Relaxed structures: Ti2WMoTe8

One point defect at a time was put into Ti2WMoTe8: Te vacancy (next to 1 Mo and 2 Ti); Li interstitial. The perfect cell has 24 atoms. Its lattice was held, and the atoms relaxed.

Ti2WMoTe8 (Pmm2), relaxed in r2SCAN+rVV10:
{"group": "Pmm2", "cell": {"a": 3.614, "b": 13.809, "c": 6.36}, "sites": [["Mo", "1b", 0, 0.5, 0.6713], ["Te", "2g", 0, 0.1246, 0.6707], ["Te", "2g", 0, 0.3721, 0.3355], ["Te", "2h", 0.5, 0.1329, 0.1668], ["Te", "2h", 0.5, 0.3714, 0.828], ["Ti", "1a", 0, 0, 0.3152], ["Ti", "1d", 0.5, 0.5, 0.1642], ["W", "1c", 0.5, 0, 0.8474]]}

A neutral Te vacancy (next to 1 Mo and 2 Ti) in Ti2WMoTe8 (Pmm2), 24-atom cell, relaxed in r2SCAN+rVV10:
23
Lattice="-7.2273 0 0 3.6137 0 6.3597 0 13.8086 0" pbc="T T T"
W -3.71 0.014 0.978
W 0.097 0.014 0.978
Te -3.579 5.097 1.079
Te -0.035 5.097 1.079
Te -3.592 8.786 1.098
Te -0.021 8.786 1.098
Mo -5.421 6.923 1.817
Te -1.807 1.692 2.064
Te -5.421 1.789 2.122
Mo -1.807 6.939 2.085
Te -5.421 12.052 2.128
Te -1.807 12.149 2.062
Te -1.807 5.115 4.202
Te 1.807 8.034 4.243
Te -1.807 8.819 4.198
Ti 1.807 0.021 4.321
Ti -1.807 0.013 4.365
Te -3.609 1.843 5.3
Te -0.005 1.843 5.3
Te -3.615 11.997 5.299
Te 0.001 11.997 5.299
Ti -3.304 6.973 5.487
Ti -0.309 6.973 5.487

A neutral Te vacancy (next to 1 Mo and 2 Ti) in Ti2WMoTe8 (Pmm2), 24-atom cell, relaxed in rVV10:
23
Lattice="-7.3339 0 0 3.667 0 6.4461 0 13.8815 0" pbc="T T T"
W -3.788 0.021 0.977
W 0.121 0.021 0.977
Te -3.63 5.097 1.104
Te -0.037 5.097 1.104
Te -3.642 8.86 1.124
Te -0.025 8.86 1.124
Mo -5.5 6.957 1.831
Te -1.833 1.712 2.084
Mo -1.833 6.975 2.123
Te -1.833 12.214 2.081
Te -5.5 1.838 2.15
Te -5.5 12.09 2.157
Te -1.833 5.119 4.268
Te 1.833 8.005 4.319
Te -1.833 8.888 4.266
Ti -1.833 0.02 4.421
Ti 1.833 0.028 4.359
Te -3.663 1.878 5.357
Te -0.004 1.878 5.357
Te -3.67 12.049 5.356
Te 0.003 12.049 5.356
Ti -3.331 7.005 5.586
Ti -0.336 7.005 5.586

A neutral Li interstitial in Ti2WMoTe8 (Pmm2), 24-atom cell, relaxed in r2SCAN+rVV10:
25
Lattice="-7.2273 0 0 3.6137 0 6.3597 0 13.8086 0" pbc="T T T"
W -3.614 13.724 0.979
W 0 13.722 0.984
Te 0 5.175 1.066
Te -3.614 5.255 1.062
Te -3.614 8.709 1.093
Te 0 8.764 1.064
Te -5.428 1.627 2.104
Te -1.799 1.627 2.104
Mo -5.478 6.982 2.093
Mo -1.75 6.982 2.093
Te -5.421 12.013 2.11
Te -1.806 12.013 2.11
Li -3.614 3.479 3.16
Te -1.786 5.207 4.22
Te 1.786 5.207 4.22
Te -1.805 8.735 4.217
Te 1.805 8.735 4.217
Ti -1.8 13.742 4.372
Ti 1.8 13.742 4.372
Te -3.614 1.755 5.335
Te 0 1.775 5.319
Ti -3.614 6.973 5.306
Ti 0 6.981 5.266
Te -3.614 11.92 5.304
Te 0 11.913 5.307

A neutral Li interstitial in Ti2WMoTe8 (Pmm2), 24-atom cell, relaxed in rVV10:
25
Lattice="-7.3339 0 0 3.667 0 6.4461 0 13.8815 0" pbc="T T T"
W -3.667 13.808 0.992
W 0 13.798 0.999
Te 0 5.181 1.08
Te -3.667 5.252 1.059
Te -3.667 8.768 1.101
Te 0 8.808 1.079
Te -5.512 1.664 2.137
Te -1.822 1.664 2.137
Mo -5.544 7.007 2.13
Mo -1.789 7.007 2.13
Te -5.499 12.063 2.143
Te -1.835 12.063 2.143
Li -3.667 3.513 3.202
Te -1.808 5.207 4.289
Te 1.808 5.207 4.289
Te -1.835 8.794 4.28
Te 1.835 8.794 4.28
Ti -1.825 13.823 4.426
Ti 1.825 13.823 4.426
Ti 0 7.015 5.334
Te -3.667 1.786 5.406
Te 0 1.811 5.384
Ti -3.667 7 5.368
Te -3.667 11.975 5.369
Te 0 11.967 5.373
